NbPd2Zn3 (P4mm)

This crystal was derived from TiPd2Zn3 (P4mm) by replacing Ti by Nb.

The geometry is from r2SCAN (our DFT code, 500 eV cutoff) under symmetry constraints. Values from the hybrid HSE06 (our DFT code), PBEsol (our DFT code) and the machine-learned potential MACE-MPA-0 follow a separate relaxation.

Computing times, on virtual CPUs of a shared Intel Xeon server
Method | k-points | One run
r2SCAN (our DFT code) | 12×12×4 | 4.7 min on 1 CPU
PBEsol (our DFT code) | 12×12×4 | 2.6 min on 1 CPU
mBEEF (VASP) | 12×12×4 | not given
r2SCAN (our DFT code, second run) | 12×12×4 | 4.5 min on 1 CPU
HSE06 (our DFT code) | 10×10×3 | 1.9 min on 4 CPUs
MACE-MPA-0 | n/a | under 1 s on 1 CPU
PBEsol+DMFT (w2dynamics) | 16×16×4 | not given
One run is the wall time to compute the 6-atom cell from scratch, at fixed geometry with those k-points, plus any analysis of its bands, orbitals and charges, which differs between methods. DMFT's k-points and times are for primitive cells, which can have fewer atoms, and one run covers its bands and all the iterations of its loop.

The cell's proportions changed by 38% as it relaxed. HSE06 tends to make a metal's bands too wide and its moments too large, so a GGA is often nearer to measurement. The density of states is a broadened average over interpolated bands, and can be 20% or more from the value at the Fermi level itself.

Formation energy (eV/atom): r2SCAN gives −0.342, HSE06 gives −0.413, PBEsol gives −0.333, MACE-MPA-0 gives −0.333
Volume per atom (Å³): r2SCAN gives 14.69, HSE06 gives 14.98, PBEsol gives 14.44, MACE-MPA-0 gives 15.18
Bulk modulus (GPa): PBEsol gives 148, MACE-MPA-0 gives 119
Density of states at E_F (states/eV per atom): r2SCAN gives 0.46, HSE06 gives 0.35, PBEsol gives 0.48
Shear modulus (GPa): PBEsol gives 58, MACE-MPA-0 gives 38
Debye temperature from elasticity (K): PBEsol gives 336, MACE-MPA-0 gives 277
Highest phonon at Γ (cm⁻¹): r2SCAN gives 221, PBEsol gives 226, MACE-MPA-0 gives 189

It has no band gap in r2SCAN, and the states at the Fermi level are mainly Nb d and Pd d. It has none in HSE06 either. Dynamical mean-field theory (PBEsol+DMFT in w2dynamics; U = 3 eV and J = 0.48 eV on Nb d; U = 5.1 eV and J = 0.7 eV on Pd d) describes the paramagnet at 600 K. Such results depend on U and J. The paramagnet is a Fermi liquid. It has a mass enhancement of 1.1 and no large unscreened d moment.

At 0 K, r2SCAN finds no imaginary vibration at the zone centre.

The crystal is tetragonal (P4mm). Its primitive cell in POSCAR format:
NbPd2Zn3
1.0
2.8811 0 0
0 2.8811 0
0 0 10.6182
Nb Zn Pd
1 3 2
Direct
0 0 0.0084
0 0 0.6641
0.5 0.5 0.1878
0.5 0.5 0.4985
0 0 0.3445
0.5 0.5 0.8188